Relaxed structures: Al5As3Sb2

Films of Al5As3Sb2 with (11-20) faces were cut to different thicknesses. Each has the bulk's composition, and bare surfaces. Indices refer to the conventional cell of the ordered crystal (R3m). On the cubic axes of the simpler crystal in which As and Sb aren't told apart, (11-20) is of the type {110}. The in-plane lattice was held at the bulk's, and all atoms relaxed.

Al5As3Sb2 (R3m), relaxed in HSE06:
{"group": "R3m", "cell": {"a": 4.155, "c": 50.997}, "sites": [["Al", "3a", 0, 0, 0], ["Al", "3a", 0, 0, 0.1983], ["Al", "3a", 0, 0, 0.3967], ["Al", "3a", 0, 0, 0.6035], ["Al", "3a", 0, 0, 0.8018], ["As", "3a", 0, 0, 0.0484], ["As", "3a", 0, 0, 0.6518], ["As", "3a", 0, 0, 0.8501], ["Sb", "3a", 0, 0, 0.2505], ["Sb", "3a", 0, 0, 0.4488]]}

The (11-20) surface of Al5As3Sb2 (R3m), 4.1 Å film, relaxed in HSE06:
20
Lattice="17.1655 0.0002 0 -1.0057 7.1257 0 0 0 15.0741" pbc="T T F"
Sb 11.278 0.219 6.076
Sb 4.192 1.565 6.078
As 14.337 3.098 6.403
As 7.235 4.457 6.384
As 0.138 5.831 6.394
Al 13.545 0.955 7.249
Al 6.45 2.319 7.26
Al 16.494 3.73 7.318
Al 9.383 5.159 7.283
Al 2.29 6.514 7.294
Al 16.997 0.168 7.756
Al 9.886 1.597 7.791
Al 2.792 2.951 7.78
Al 13.042 4.518 7.826
Al 5.947 5.882 7.814
As 7.738 0.894 8.69
As 0.641 2.268 8.68
As 13.834 6.661 8.671
Sb 10.775 3.782 8.998
Sb 3.689 5.128 8.996

The (11-20) surface of Al5As3Sb2 (R3m), 4.1 Å film, relaxed in PBEsol:
20
Lattice="17.1369 0 0 -1.0041 7.1143 0 0 0 15.0741" pbc="T T F"
Sb 11.267 0.211 6.066
Sb 4.195 1.55 6.07
As 14.317 3.088 6.385
As 7.23 4.443 6.368
As 0.142 5.82 6.378
Al 13.515 0.961 7.271
Al 6.432 2.322 7.285
Al 16.461 3.731 7.334
Al 9.36 5.161 7.307
Al 2.28 6.508 7.318
Al 16.963 0.174 7.74
Al 9.862 1.604 7.767
Al 2.782 2.951 7.756
Al 13.013 4.518 7.803
Al 5.93 5.879 7.79
As 7.732 0.886 8.706
As 0.644 2.262 8.696
As 13.815 6.645 8.689
Sb 10.765 3.768 9.008
Sb 3.693 5.107 9.004

The (11-20) surface of Al5As3Sb2 (R3m), 4.1 Å film, relaxed in r2SCAN:
20
Lattice="17.173 0.0009 0 -1.0058 7.1265 0 0 0 15.0741" pbc="T T F"
Sb 11.281 0.223 6.075
Sb 4.194 1.566 6.077
As 14.343 3.102 6.415
As 7.239 4.457 6.394
As 0.138 5.829 6.406
Al 13.551 0.958 7.244
Al 6.454 2.318 7.256
Al 16.501 3.731 7.317
Al 9.387 5.16 7.279
Al 2.292 6.512 7.291
Al 17.004 0.168 7.757
Al 9.89 1.597 7.796
Al 2.795 2.949 7.783
Al 13.048 4.522 7.83
Al 5.952 5.881 7.819
As 7.741 0.894 8.68
As 0.641 2.266 8.668
As 13.84 6.665 8.659
Sb 10.779 3.786 8.999
Sb 3.691 5.129 8.997

The (11-20) surface of Al5As3Sb2 (R3m), 6.2 Å film, relaxed in HSE06:
30
Lattice="17.1655 0.0002 0 -1.0057 7.1257 0 0 0 17.1482" pbc="T T F"
Sb 11.115 0.433 6.116
Sb 4.001 1.82 6.117
As 14.242 3.207 6.377
As 7.064 4.613 6.369
As -0.106 6.032 6.38
Al 9.379 5.143 6.845
Al 13.593 0.922 6.948
Al 6.477 2.315 6.949
Al 2.218 6.545 6.85
Al 16.525 3.732 6.987
As 7.715 0.904 8.574
Al 10.21 1.176 8.574
As 0.618 2.313 8.574
Al 3.105 2.572 8.574
Sb 10.813 3.765 8.574
Al 13.47 4.125 8.574
Sb 3.661 5.171 8.574
Al 6.322 5.525 8.574
As 13.806 6.637 8.574
Al -0.88 6.956 8.574
Al 13.593 0.922 10.201
Al 6.477 2.315 10.199
Al 16.525 3.732 10.161
Al 9.379 5.143 10.303
Al 2.218 6.545 10.298
As 14.242 3.207 10.771
As 7.064 4.613 10.779
As -0.106 6.032 10.768
Sb 11.115 0.433 11.032
Sb 4.001 1.82 11.031

The (11-20) surface of Al5As3Sb2 (R3m), 6.2 Å film, relaxed in PBEsol:
30
Lattice="17.1369 0 0 -1.0041 7.1143 0 0 0 17.1482" pbc="T T F"
Sb 11.088 0.443 6.109
Sb 3.991 1.826 6.11
As 14.214 3.208 6.363
As 7.047 4.61 6.358
As -0.118 6.035 6.369
Al 9.362 5.142 6.868
Al 2.206 6.543 6.874
Al 13.56 0.928 6.967
Al 6.461 2.315 6.969
Al 16.494 3.736 7.005
As 7.708 0.887 8.574
Al 10.204 1.149 8.574
As 0.623 2.3 8.574
Al 3.112 2.545 8.574
Sb 10.812 3.744 8.574
Al 13.473 4.102 8.574
Sb 3.667 5.15 8.574
Al 6.331 5.496 8.574
As 13.786 6.617 8.574
Al -0.87 6.934 8.574
Al 16.494 3.736 10.143
Al 13.56 0.928 10.182
Al 6.461 2.315 10.179
Al 9.362 5.142 10.28
Al 2.206 6.543 10.274
As 14.214 3.208 10.786
As 7.047 4.61 10.79
As -0.118 6.035 10.779
Sb 11.088 0.443 11.04
Sb 3.991 1.826 11.038

The (11-20) surface of Al5As3Sb2 (R3m), 6.2 Å film, relaxed in r2SCAN:
30
Lattice="17.173 0.0009 0 -1.0058 7.1265 0 0 0 17.1482" pbc="T T F"
Sb 11.12 0.437 6.111
Sb 4.005 1.821 6.113
As 14.252 3.203 6.381
As 7.069 4.611 6.373
As -0.106 6.03 6.385
Al 9.383 5.144 6.834
Al 2.216 6.545 6.839
Al 13.601 0.921 6.941
Al 6.484 2.313 6.942
Al 16.533 3.732 6.983
As 7.717 0.905 8.574
Al 10.213 1.181 8.574
As 0.617 2.314 8.574
Al 3.104 2.576 8.574
Sb 10.816 3.773 8.574
Al 13.477 4.126 8.574
Sb 3.66 5.178 8.574
Al 6.324 5.527 8.574
As 13.809 6.64 8.574
Al -0.884 6.96 8.574
Al 13.601 0.921 10.207
Al 6.484 2.313 10.206
Al 16.533 3.732 10.165
Al 9.383 5.144 10.314
Al 2.216 6.545 10.309
As 14.252 3.203 10.767
As 7.069 4.611 10.775
As -0.106 6.03 10.763
Sb 11.12 0.437 11.037
Sb 4.005 1.821 11.036

The (11-20) surface of Al5As3Sb2 (R3m), 8.3 Å film, relaxed in HSE06:
40
Lattice="17.1655 0.0002 0 -1.0057 7.1257 0 0 0 19.2223" pbc="T T F"
Sb 11.158 0.411 6.003
Sb 3.996 1.811 6.007
As 14.207 3.222 6.419
As 7.047 4.629 6.397
As -0.086 6.02 6.4
Al 9.34 5.216 6.939
Al 2.207 6.609 6.949
Al 13.54 0.964 7.077
Al 6.385 2.366 7.058
Al 16.454 3.775 7.134
Al 10.131 1.267 8.325
Al 3.01 2.659 8.35
Al 13.369 4.207 8.512
Al 6.27 5.605 8.516
Al -0.903 7.015 8.496
As 7.676 0.964 8.6
As 0.561 2.356 8.643
As 13.799 6.686 8.636
Sb 10.727 3.822 8.658
Sb 3.624 5.215 8.651
Sb 11.23 0.259 10.564
Sb 4.127 1.652 10.572
As 14.301 3.123 10.586
As 7.173 4.527 10.622
As 0.058 5.919 10.579
Al 13.872 0.644 10.71
Al 6.773 2.043 10.706
Al -0.4 3.452 10.726
Al 9.628 4.83 10.898
Al 2.507 6.222 10.872
Al 16.957 0.213 12.088
Al 13.037 4.527 12.145
Al 5.882 5.929 12.165
Al 9.843 1.653 12.284
Al 2.71 3.046 12.274
As 7.55 1.066 12.826
As 0.417 2.457 12.822
As 13.705 6.785 12.803
Sb 10.656 3.974 13.219
Sb 3.493 5.374 13.215

The (11-20) surface of Al5As3Sb2 (R3m), 8.3 Å film, relaxed in PBEsol:
40
Lattice="17.1369 0 0 -1.0041 7.1143 0 0 0 19.2223" pbc="T T F"
Sb 11.143 0.409 5.985
Sb 3.986 1.81 5.991
As 14.172 3.224 6.413
As 7.029 4.628 6.394
As -0.085 6.015 6.393
Al 9.317 5.222 6.977
Al 2.2 6.612 6.987
Al 13.5 0.975 7.111
Al 6.353 2.375 7.092
Al 16.414 3.781 7.166
Al 10.121 1.252 8.305
Al 3.01 2.642 8.336
Al 13.355 4.195 8.518
Al 6.274 5.59 8.523
Al -0.892 6.997 8.497
As 7.67 0.957 8.6
As 0.565 2.344 8.649
As 13.783 6.67 8.64
Sb 10.715 3.807 8.678
Sb 3.629 5.196 8.669
Sb 11.217 0.249 10.544
Sb 4.131 1.639 10.553
As 14.286 3.113 10.583
As 7.168 4.514 10.622
As 0.063 5.902 10.573
Al 13.857 0.638 10.705
Al 6.776 2.033 10.699
Al -0.39 3.439 10.725
Al 9.619 4.809 10.917
Al 2.508 6.2 10.886
Al 16.916 0.224 12.056
Al 12.998 4.532 12.111
Al 5.851 5.932 12.13
Al 9.819 1.665 12.246
Al 2.702 3.054 12.235
As 7.531 1.071 12.829
As 0.417 2.458 12.829
As 13.67 6.781 12.809
Sb 10.641 3.966 13.238
Sb 3.484 5.367 13.231

The (11-20) surface of Al5As3Sb2 (R3m), 8.3 Å film, relaxed in r2SCAN:
40
Lattice="17.173 0.0009 0 -1.0058 7.1265 0 0 0 19.2223" pbc="T T F"
Sb 11.162 0.417 6.002
Sb 3.996 1.816 6.006
As 14.217 3.221 6.427
As 7.051 4.627 6.403
As -0.087 6.019 6.408
Al 9.345 5.215 6.919
Al 2.207 6.607 6.929
Al 6.395 2.362 7.043
Al 13.553 0.961 7.063
Al 16.466 3.773 7.122
Al 10.134 1.268 8.33
Al 3.008 2.659 8.355
Al 13.377 4.21 8.515
Al 6.272 5.607 8.518
Al -0.906 7.017 8.5
As 7.678 0.965 8.594
As 0.559 2.357 8.636
Sb 10.731 3.828 8.646
Sb 3.623 5.22 8.638
As 13.803 6.689 8.63
Sb 11.234 0.264 10.577
Sb 4.126 1.656 10.584
As 14.306 3.126 10.593
As 7.175 4.528 10.628
As 0.056 5.92 10.586
Al 13.88 0.647 10.708
Al 6.775 2.044 10.704
Al -0.403 3.454 10.722
Al 9.631 4.831 10.892
Al 2.505 6.223 10.867
Al 16.968 0.209 12.1
Al 13.05 4.524 12.16
Al 5.892 5.925 12.18
Al 9.848 1.651 12.303
Al 2.71 3.044 12.293
As 7.554 1.064 12.819
As 0.415 2.456 12.815
As 13.714 6.784 12.796
Sb 10.659 3.981 13.221
Sb 3.493 5.379 13.217
